Relaxed structures: MnCuInAl

In MnCuInAl, every Mn atom was replaced by Ti, Cr or Co. Each began in the structure of MnCuInAl, and the atoms and the lattice relaxed within its symmetry.

TiCuInAl (P4mm), held on the lattice of MnCuInAl, relaxed in PBE (VASP):
{"group": "P4mm", "cell": {"a": 2.976, "c": 6.895}, "sites": [["Al", "1a", 0, 0, 0.7737], ["Cu", "1b", 0.5, 0.5, 0.9717], ["In", "1a", 0, 0, 0.2301], ["Ti", "1b", 0.5, 0.5, 0.5245]]}
